Relaxed structures: CoPtNi2

In CoPtNi2, every Ni atom was replaced by Fe or Cu. Each began in the structure of CoPtNi2, and the atoms and the lattice relaxed within its symmetry.

CoPtNi2 (P2/m), spin-polarized, relaxed in PBE (VASP):
{"group": "P2/m", "cell": {"a": 4.445, "b": 2.629, "c": 4.46, "beta": 109.19}, "sites": [["Co", "1g", 0.5, 0, 0.5], ["Ni", "1a", 0, 0, 0], ["Ni", "1f", 0, 0.5, 0.5], ["Pt", "1e", 0.5, 0.5, 0]]}

CoPtCu2 (P2/m), held on the lattice of CoPtNi2, spin-polarized, relaxed in PBE (VASP):
{"group": "P2/m", "cell": {"a": 4.445, "b": 2.629, "c": 4.46, "beta": 109.19}, "sites": [["Co", "1g", 0.5, 0, 0.5], ["Cu", "1a", 0, 0, 0], ["Cu", "1f", 0, 0.5, 0.5], ["Pt", "1e", 0.5, 0.5, 0]]}
